Computed properties of Rh3Cu3Ni2 (R-3m)

Rh3Cu3Ni2 was modelled from Ag3Cu3Al2 (R-3m; itself made from Cu3Al by substitution) by replacing Ag by Ir, then replacing Ir by Rh, then replacing Al by Ni.

How was it computed?
The geometry is from PBE (VASP, 500 eV cutoff) under symmetry constraints. Values from the machine-learned potential SevenNet-l3i5 follow a separate relaxation.

Computing times, on virtual CPUs of a shared server
Method | k-points | One run
PBE (VASP) | 9×9×9 | 5.2 min on 4 CPUs
SevenNet-l3i5 | n/a | under 1 s on 1 CPU
One run is the wall time to compute the 8-atom cell from scratch, at fixed geometry with those k-points, plus any analysis of its bands, orbitals and charges, which differs between methods.

A machine-learned potential finds that this structure, once disturbed, distorts and gains at least 108 meV per atom. The density of states is a broadened average over interpolated bands, and can be 20% or more from the value at the Fermi level itself. The spins were started parallel, and another order may lie lower.

Where are the atoms?
The crystal is trigonal (R-3m). Its primitive cell in JSON:
{"lattice_angstrom": [[2.097, 3.6322, 0.0], [-2.097, 3.6322, 0.0], [0.0, -2.4214, 6.7645]], "species": ["Ni", "Ni", "Cu", "Cu", "Cu", "Rh", "Rh", "Rh"], "fractional": [[0.2469, 0.2469, 0.7407], [0.7531, 0.7531, 0.2593], [0.5, 0.5, 0.5], [0.1265, 0.1265, 0.3794], [0.8735, 0.8735, 0.6206], [0.0, 0.0, 0.0], [0.6252, 0.6252, 0.8756], [0.3748, 0.3748, 0.1244]]}

What does the calculation predict?
Property | Method and value
Formation energy (eV/atom) | PBE gives 0.191, SevenNet-l3i5 gives 0.100
Spin moment per atom (μB) | PBE gives 0.28
Volume per atom (Å³) | PBE gives 12.88, SevenNet-l3i5 gives 12.71
Density of states at E_F (states/eV per atom) | PBE gives 1.41

It has no band gap in PBE, and the states at the Fermi level are mainly Rh d and Ni d.

What is known of its stability?
At 0 K, SevenNet-l3i5 finds almost no stiffness against one strain. In PBE it is unstable against its elements.